Relaxed structures: Sn3Ge13

One point defect at a time was put into Sn3Ge13: Ge vacancy (site 4 of 9); Sn vacancy (site 2 of 3). The perfect cell has 32 atoms. Its lattice was held, and the atoms relaxed.

Sn3Ge13 (Cm), relaxed in r2SCAN:
{"group": "Cm", "cell": {"a": 14.339, "b": 8.283, "c": 7.166, "beta": 109.51}, "sites": [["Ge", "2a", 0.0035, 0.5, 0.0203], ["Ge", "2a", 0.1886, 0.5, 0.1274], ["Ge", "2a", 0.2469, 0, 0.5188], ["Ge", "2a", 0.2488, 0.5, 0.4928], ["Ge", "2a", 0.4332, 0.5, 0.5999], ["Ge", "4b", 0.0014, 0.2433, 0.4938], ["Ge", "4b", 0.1874, 0.2531, 0.6257], ["Ge", "4b", 0.252, 0.2598, 0.9972], ["Ge", "4b", 0.4358, 0.2439, 0.1284], ["Sn", "2a", 0.1938, 0, 0.1314], ["Sn", "2a", 0.4397, 0, 0.634], ["Sn", "2a", 0.4922, 0.5, 0.9853]]}

Sn3Ge13 (Cm), relaxed in PBEsol:
{"group": "Cm", "cell": {"a": 14.348, "b": 8.278, "c": 7.148, "beta": 109.59}, "sites": [["Ge", "2a", 0.067, 0, 0.4008], ["Ge", "2a", 0.2511, 0, 0.5067], ["Ge", "2a", 0.253, 0.5, 0.4807], ["Ge", "2a", 0.3116, 0, 0.8733], ["Ge", "2a", 0.4961, 0, 0.9788], ["Ge", "4b", 0.0645, 0.2563, 0.872], ["Ge", "4b", 0.248, 0.2399, 0.0027], ["Ge", "4b", 0.3127, 0.2466, 0.3749], ["Ge", "4b", 0.4982, 0.2566, 0.5055], ["Sn", "2a", 0.0078, 0, 0.0145], ["Sn", "2a", 0.0603, 0.5, 0.3661], ["Sn", "2a", 0.3063, 0.5, 0.869]]}

A neutral Ge vacancy (site 4 of 9) in Sn3Ge13 (Cm), 32-atom cell, relaxed in r2SCAN:
31
Lattice="0 -8.2832 0 -4.778 4.1416 -6.7535 9.5609 4.1416 -6.7569" pbc="T T T"
Sn 4.846 0 -13.385
Sn 4.718 4.142 -11.207
Ge 4.882 0 -10.711
Ge 3.553 -2.022 -10.104
Ge 3.553 2.022 -10.104
Ge 0.039 4.142 -10.068
Ge 7.329 0 -9.827
Ge 3.677 -2.165 -7.631
Sn -0.097 0 -7.64
Ge 3.677 2.165 -7.631
Ge -0.024 4.142 -7.59
Sn 6.937 4.142 -7.553
Ge 2.375 4.142 -6.877
Ge 6.017 -1.708 -6.803
Ge 6.017 1.708 -6.803
Ge -1.253 -2.159 -6.693
Sn 2.497 0 -6.717
Ge -1.253 2.159 -6.693
Sn 2.36 -4.142 -4.265
Ge 5.985 -2.047 -4.277
Ge 5.985 2.047 -4.277
Ge -1.183 -2.087 -4.164
Ge -1.183 2.087 -4.164
Ge 2.453 0 -4.1
Ge 4.862 -4.142 -3.517
Ge -2.343 0 -3.467
Ge 1.185 -1.97 -3.331
Ge 1.185 1.97 -3.331
Ge 1.191 -6.126 -0.857
Ge 1.191 -2.157 -0.857
Ge -0.258 -4.142 -0.403

A neutral Ge vacancy (site 4 of 9) in Sn3Ge13 (Cm), 32-atom cell, relaxed in PBEsol:
31
Lattice="0 -8.2776 0 -4.78 4.1388 -6.7322 9.5679 4.1388 -6.7377" pbc="T T T"
Sn 4.842 0 -13.349
Sn 4.736 4.139 -11.187
Ge 4.909 0 -10.682
Ge 3.557 -2.016 -10.09
Ge 3.557 2.016 -10.09
Ge 0.05 4.139 -10.047
Ge 7.32 0 -9.651
Ge 3.726 -2.168 -7.618
Sn -0.098 0 -7.625
Ge 3.726 2.168 -7.618
Ge -0.018 4.139 -7.565
Sn 6.908 4.139 -7.52
Ge 9.17 0 -7.165
Ge 2.394 4.139 -6.857
Ge 6.094 -1.605 -6.834
Ge 6.094 1.605 -6.834
Ge -1.27 -2.16 -6.653
Sn 2.514 0 -6.709
Ge -1.27 2.16 -6.653
Ge 5.998 -2.034 -4.3
Ge 5.998 2.034 -4.3
Sn 2.36 -4.139 -4.241
Ge -1.205 -2.115 -4.119
Ge 2.46 0 -4.086
Ge -1.205 2.115 -4.119
Ge 4.882 -4.139 -3.53
Ge -2.342 0 -3.451
Ge 1.172 -1.967 -3.314
Ge 1.172 1.967 -3.314
Ge 1.167 -6.086 -0.839
Ge 1.167 -2.191 -0.839

A neutral Sn vacancy (site 2 of 3) in Sn3Ge13 (Cm), 32-atom cell, relaxed in r2SCAN:
31
Lattice="0 -8.2832 0 -4.778 4.1416 -6.7535 9.5609 4.1416 -6.7569" pbc="T T T"
Ge 1.206 2.084 -10.972
Sn 4.848 4.142 -11.012
Ge 1.206 6.199 -10.972
Ge 4.804 0 -10.816
Ge 3.554 -2.027 -10.099
Ge 7.188 0 -10.07
Ge 3.554 2.027 -10.099
Ge 0.24 0 -9.98
Ge -3.346 -1.968 -7.587
Ge 3.406 -1.967 -7.611
Ge 7.179 0 -7.587
Ge -3.346 1.968 -7.587
Ge 3.406 1.967 -7.611
Ge 0.026 4.142 -7.587
Sn 7.061 4.142 -7.599
Sn 1.18 0 -7.177
Ge 2.433 4.142 -6.883
Sn -4.581 -4.142 -6.677
Ge -0.935 -2.001 -6.707
Ge 5.821 -1.942 -6.735
Ge 5.821 1.942 -6.735
Ge -0.935 2.001 -6.707
Ge 2.336 0 -4.269
Sn 2.512 -4.142 -4.19
Ge -1.112 -2.112 -4.187
Ge -1.112 2.112 -4.187
Ge -2.225 0 -3.462
Ge 4.767 0 -3.386
Ge 1.235 -2.011 -3.323
Ge 1.235 2.011 -3.323
Ge 0.056 -4.142 -0.137

A neutral Sn vacancy (site 2 of 3) in Sn3Ge13 (Cm), 32-atom cell, relaxed in PBEsol:
31
Lattice="0 -8.2776 0 -4.78 4.1388 -6.7322 9.5679 4.1388 -6.7377" pbc="T T T"
Sn 4.852 4.139 -10.968
Ge 1.201 2.075 -10.93
Ge 1.201 6.203 -10.93
Ge 4.806 0 -10.78
Ge 3.552 -2.023 -10.061
Ge 3.552 2.023 -10.061
Ge 7.194 0 -10.05
Ge 0.224 0 -9.915
Ge -3.338 -1.963 -7.569
Ge 3.407 -1.944 -7.569
Ge 7.187 0 -7.565
Ge 3.407 1.944 -7.569
Ge -3.338 1.963 -7.569
Ge 0.021 4.139 -7.565
Sn 7.065 4.139 -7.575
Sn 1.208 0 -7.134
Ge 2.438 4.139 -6.869
Sn -4.583 -4.139 -6.661
Ge -0.928 -1.98 -6.704
Ge 5.821 -1.938 -6.711
Ge 5.821 1.938 -6.711
Ge -0.928 1.98 -6.704
Ge 2.356 0 -4.3
Sn 2.512 -4.139 -4.177
Ge -1.113 -2.113 -4.184
Ge -1.113 2.113 -4.184
Ge -2.22 0 -3.455
Ge 4.767 0 -3.38
Ge 1.235 -1.997 -3.322
Ge 1.235 1.997 -3.322
Ge 0.051 -4.139 -0.136
